Relaxed structures: Cd4S2SeTe

The S and Te atoms of Cd4S2SeTe were arranged in different patterns on the sites that they share. All patterns used one cell of 16 atoms with 6 of these sites, and the atoms and the lattice relaxed.

Cd4S2SeTe (P-4m2), relaxed in HSE06 (VASP):
{"group": "P-4m2", "cell": {"a": 4.333, "c": 12.21}, "sites": [["Cd", "2g", 0, 0.5, 0.1257], ["Cd", "2g", 0, 0.5, 0.6447], ["S", "2f", 0.5, 0.5, 0.2402], ["Se", "1a", 0, 0, 0], ["Te", "1d", 0, 0, 0.5]]}

Cd4S2SeTe (I-42m), relaxed in HSE06 (VASP):
{"group": "I-42m", "cell": {"a": 6.123, "c": 24.428}, "sites": [["Cd", "8i", 0.2291, 0.2291, 0.3072], ["Cd", "8i", 0.2387, 0.2387, 0.5635], ["S", "4d", 0, 0.5, 0.25], ["S", "4e", 0, 0, 0.3734], ["Se", "4c", 0, 0.5, 0], ["Te", "4e", 0, 0, 0.1302]]}

Cd4S2SeTe (I-42m), relaxed in PBEsol (Quantum ESPRESSO):
{"group": "I-42m", "cell": {"a": 6.071, "c": 24.165}, "sites": [["Cd", "8i", 0.2274, 0.2274, 0.307], ["Cd", "8i", 0.2388, 0.2388, 0.5636], ["S", "4d", 0, 0.5, 0.25], ["S", "4e", 0, 0, 0.3737], ["Se", "4c", 0, 0.5, 0], ["Te", "4e", 0, 0, 0.1308]]}

Cd4S2SeTe (I-42m), relaxed in r2SCAN (VASP):
{"group": "I-42m", "cell": {"a": 6.121, "c": 24.371}, "sites": [["Cd", "8i", 0.2281, 0.2281, 0.3071], ["Cd", "8i", 0.239, 0.239, 0.5636], ["S", "4d", 0, 0.5, 0.25], ["S", "4e", 0, 0, 0.3736], ["Se", "4c", 0, 0.5, 0], ["Te", "4e", 0, 0, 0.1305]]}

Cd4S2SeTe (C2), relaxed in PBEsol (Quantum ESPRESSO):
{"group": "C2", "cell": {"a": 8.581, "b": 24.157, "c": 6.067, "beta": 134.96}, "sites": [["Cd", "4c", 0.2249, 0.4408, 0.9656], ["Cd", "4c", 0.2275, 0.6811, 0.9858], ["Cd", "4c", 0.2355, 0.0672, 0.4849], ["Cd", "4c", 0.2487, 0.8108, 0.462], ["S", "2a", 0, 0.7455, 0], ["S", "2b", 0, 0.1268, 0.5], ["S", "2b", 0, 0.3759, 0.5], ["S", "2b", 0, 0.6214, 0.5], ["Se", "2a", 0, 0.0011, 0], ["Se", "2a", 0, 0.507, 0], ["Te", "2a", 0, 0.2467, 0], ["Te", "2b", 0, 0.8758, 0.5]]}

Cd4S2SeTe (C2), relaxed in r2SCAN (VASP):
{"group": "C2", "cell": {"a": 8.653, "b": 24.358, "c": 6.117, "beta": 134.95}, "sites": [["Cd", "4c", 0.2257, 0.4408, 0.9663], ["Cd", "4c", 0.228, 0.6812, 0.9865], ["Cd", "4c", 0.2362, 0.0671, 0.4857], ["Cd", "4c", 0.249, 0.8109, 0.4633], ["S", "2a", 0, 0.7455, 0], ["S", "2b", 0, 0.1266, 0.5], ["S", "2b", 0, 0.376, 0.5], ["S", "2b", 0, 0.6215, 0.5], ["Se", "2a", 0, 0.0013, 0], ["Se", "2a", 0, 0.5068, 0], ["Te", "2a", 0, 0.2465, 0], ["Te", "2b", 0, 0.8759, 0.5]]}

Cd4S2SeTe (Pmm2), relaxed in HSE06 (VASP):
{"group": "Pmm2", "cell": {"a": 4.338, "b": 4.338, "c": 12.176}, "sites": [["Cd", "1b", 0, 0.5, 0.4012], ["Cd", "1b", 0, 0.5, 0.8577], ["Cd", "1c", 0.5, 0, 0.111], ["Cd", "1c", 0.5, 0, 0.6301], ["S", "1a", 0, 0, 0.5162], ["S", "1d", 0.5, 0.5, 0.7437], ["Se", "1a", 0, 0, 0.9841], ["Te", "1d", 0.5, 0.5, 0.256]]}

Cd4S2SeTe (Pmm2), relaxed in PBEsol (Quantum ESPRESSO):
{"group": "Pmm2", "cell": {"a": 4.303, "b": 4.304, "c": 12.036}, "sites": [["Cd", "1b", 0, 0.5, 0.4023], ["Cd", "1b", 0, 0.5, 0.857], ["Cd", "1c", 0.5, 0, 0.1105], ["Cd", "1c", 0.5, 0, 0.6302], ["S", "1a", 0, 0, 0.5167], ["S", "1d", 0.5, 0.5, 0.7434], ["Se", "1a", 0, 0, 0.9836], ["Te", "1d", 0.5, 0.5, 0.2563]]}

Cd4S2SeTe (Pmm2), relaxed in r2SCAN (VASP):
{"group": "Pmm2", "cell": {"a": 4.344, "b": 4.345, "c": 12.102}, "sites": [["Cd", "1b", 0, 0.5, 0.402], ["Cd", "1b", 0, 0.5, 0.857], ["Cd", "1c", 0.5, 0, 0.1106], ["Cd", "1c", 0.5, 0, 0.6303], ["S", "1a", 0, 0, 0.5168], ["S", "1d", 0.5, 0.5, 0.7434], ["Se", "1a", 0, 0, 0.9835], ["Te", "1d", 0.5, 0.5, 0.2563]]}
